Relaxed structures: Ca2H3Br

A uniaxial stress strained Ca2H3Br along [0001]. Positive strain is tensile. The atoms and the rest of the lattice relaxed, so that the only stress is the imposed one.

Ca2H3Br (P-3m1), relaxed in HSE06 (VASP):
{"group": "P-3m1", "cell": {"a": 3.906, "c": 6.88}, "sites": [["Br", "1b", 0, 0, 0.5], ["Ca", "2d", "1/3", "2/3", 0.1847], ["H", "1a", 0, 0, 0], ["H", "2d", "1/3", "2/3", 0.8507]]}

Ca2H3Br (P-3m1), relaxed in PBEsol (ABINIT):
{"group": "P-3m1", "cell": {"a": 3.85, "c": 6.737}, "sites": [["Br", "1b", 0, 0, 0.5], ["Ca", "2d", "1/3", "2/3", 0.1867], ["H", "1a", 0, 0, 0], ["H", "2d", "1/3", "2/3", 0.8509]]}

Ca2H3Br (P-3m1), relaxed in LDA (GPAW):
{"group": "P-3m1", "cell": {"a": 3.803, "c": 6.617}, "sites": [["Br", "1b", 0, 0, 0.5], ["Ca", "2d", "1/3", "2/3", 0.1882], ["H", "1a", 0, 0, 0], ["H", "2d", "1/3", "2/3", 0.8495]]}

Ca2H3Br (P-3m1), -0.8% uniaxial strain along [0001], relaxed in HSE06 (VASP):
{"group": "P-3m1", "cell": {"a": 3.911, "c": 6.825}, "sites": [["Br", "1b", 0, 0, 0.5], ["Ca", "2d", "1/3", "2/3", 0.1852], ["H", "1a", 0, 0, 0], ["H", "2d", "1/3", "2/3", 0.8499]]}

Ca2H3Br (P-3m1), -0.8% uniaxial strain along [0001], relaxed in PBEsol (ABINIT):
{"group": "P-3m1", "cell": {"a": 3.855, "c": 6.683}, "sites": [["Br", "1b", 0, 0, 0.5], ["Ca", "2d", "1/3", "2/3", 0.1871], ["H", "1a", 0, 0, 0], ["H", "2d", "1/3", "2/3", 0.85]]}

Ca2H3Br (P-3m1), -0.8% uniaxial strain along [0001], relaxed in r2SCAN (VASP):
{"group": "P-3m1", "cell": {"a": 3.903, "c": 6.805}, "sites": [["Br", "1b", 0, 0, 0.5], ["Ca", "2d", "1/3", "2/3", 0.1858], ["H", "1a", 0, 0, 0], ["H", "2d", "1/3", "2/3", 0.8499]]}

Ca2H3Br (P-3m1), -0.8% uniaxial strain along [0001], relaxed in LDA (GPAW):
{"group": "P-3m1", "cell": {"a": 3.808, "c": 6.564}, "sites": [["Br", "1b", 0, 0, 0.5], ["Ca", "2d", "1/3", "2/3", 0.1886], ["H", "1a", 0, 0, 0], ["H", "2d", "1/3", "2/3", 0.8485]]}

Ca2H3Br (P-3m1), +0.8% uniaxial strain along [0001], relaxed in HSE06 (VASP):
{"group": "P-3m1", "cell": {"a": 3.902, "c": 6.935}, "sites": [["Br", "1b", 0, 0, 0.5], ["Ca", "2d", "1/3", "2/3", 0.1843], ["H", "1a", 0, 0, 0], ["H", "2d", "1/3", "2/3", 0.8514]]}

Ca2H3Br (P-3m1), +0.8% uniaxial strain along [0001], relaxed in PBEsol (ABINIT):
{"group": "P-3m1", "cell": {"a": 3.846, "c": 6.79}, "sites": [["Br", "1b", 0, 0, 0.5], ["Ca", "2d", "1/3", "2/3", 0.1862], ["H", "1a", 0, 0, 0], ["H", "2d", "1/3", "2/3", 0.8518]]}

Ca2H3Br (P-3m1), +0.8% uniaxial strain along [0001], relaxed in r2SCAN (VASP):
{"group": "P-3m1", "cell": {"a": 3.895, "c": 6.915}, "sites": [["Br", "1b", 0, 0, 0.5], ["Ca", "2d", "1/3", "2/3", 0.1849], ["H", "1a", 0, 0, 0], ["H", "2d", "1/3", "2/3", 0.8513]]}

Ca2H3Br (P-3m1), +0.8% uniaxial strain along [0001], relaxed in LDA (GPAW):
{"group": "P-3m1", "cell": {"a": 3.798, "c": 6.669}, "sites": [["Br", "1b", 0, 0, 0.5], ["Ca", "2d", "1/3", "2/3", 0.1877], ["H", "1a", 0, 0, 0], ["H", "2d", "1/3", "2/3", 0.8505]]}

Ca2H3Br (P-3m1), +1.6% uniaxial strain along [0001], relaxed in HSE06 (VASP):
{"group": "P-3m1", "cell": {"a": 3.898, "c": 6.99}, "sites": [["Br", "1b", 0, 0, 0.5], ["Ca", "2d", "1/3", "2/3", 0.1838], ["H", "1a", 0, 0, 0], ["H", "2d", "1/3", "2/3", 0.8521]]}

Ca2H3Br (P-3m1), +1.6% uniaxial strain along [0001], relaxed in PBEsol (ABINIT):
{"group": "P-3m1", "cell": {"a": 3.842, "c": 6.844}, "sites": [["Br", "1b", 0, 0, 0.5], ["Ca", "2d", "1/3", "2/3", 0.1857], ["H", "1a", 0, 0, 0], ["H", "2d", "1/3", "2/3", 0.8527]]}

Ca2H3Br (P-3m1), +1.6% uniaxial strain along [0001], relaxed in r2SCAN (VASP):
{"group": "P-3m1", "cell": {"a": 3.891, "c": 6.969}, "sites": [["Br", "1b", 0, 0, 0.5], ["Ca", "2d", "1/3", "2/3", 0.1845], ["H", "1a", 0, 0, 0], ["H", "2d", "1/3", "2/3", 0.8519]]}

Ca2H3Br (P-3m1), +1.6% uniaxial strain along [0001], relaxed in LDA (GPAW):
{"group": "P-3m1", "cell": {"a": 3.793, "c": 6.722}, "sites": [["Br", "1b", 0, 0, 0.5], ["Ca", "2d", "1/3", "2/3", 0.1873], ["H", "1a", 0, 0, 0], ["H", "2d", "1/3", "2/3", 0.8514]]}

Ca2H3Br (P-3m1), +1.6% uniaxial strain along [0001], other dimensions held, relaxed in HSE06 (VASP):
{"group": "P-3m1", "cell": {"a": 3.906, "c": 6.99}, "sites": [["Br", "1b", 0, 0, 0.5], ["Ca", "2d", "1/3", "2/3", 0.1838], ["H", "1a", 0, 0, 0], ["H", "2d", "1/3", "2/3", 0.8521]]}

Ca2H3Br (P-3m1), +1.6% uniaxial strain along [0001], other dimensions held, relaxed in PBEsol (ABINIT):
{"group": "P-3m1", "cell": {"a": 3.85, "c": 6.844}, "sites": [["Br", "1b", 0, 0, 0.5], ["Ca", "2d", "1/3", "2/3", 0.1857], ["H", "1a", 0, 0, 0], ["H", "2d", "1/3", "2/3", 0.8527]]}

Ca2H3Br (P-3m1), +1.6% uniaxial strain along [0001], other dimensions held, relaxed in r2SCAN (VASP):
{"group": "P-3m1", "cell": {"a": 3.899, "c": 6.969}, "sites": [["Br", "1b", 0, 0, 0.5], ["Ca", "2d", "1/3", "2/3", 0.1844], ["H", "1a", 0, 0, 0], ["H", "2d", "1/3", "2/3", 0.852]]}

Ca2H3Br (P-3m1), +1.6% uniaxial strain along [0001], other dimensions held, relaxed in LDA (GPAW):
{"group": "P-3m1", "cell": {"a": 3.803, "c": 6.722}, "sites": [["Br", "1b", 0, 0, 0.5], ["Ca", "2d", "1/3", "2/3", 0.1872], ["H", "1a", 0, 0, 0], ["H", "2d", "1/3", "2/3", 0.8514]]}
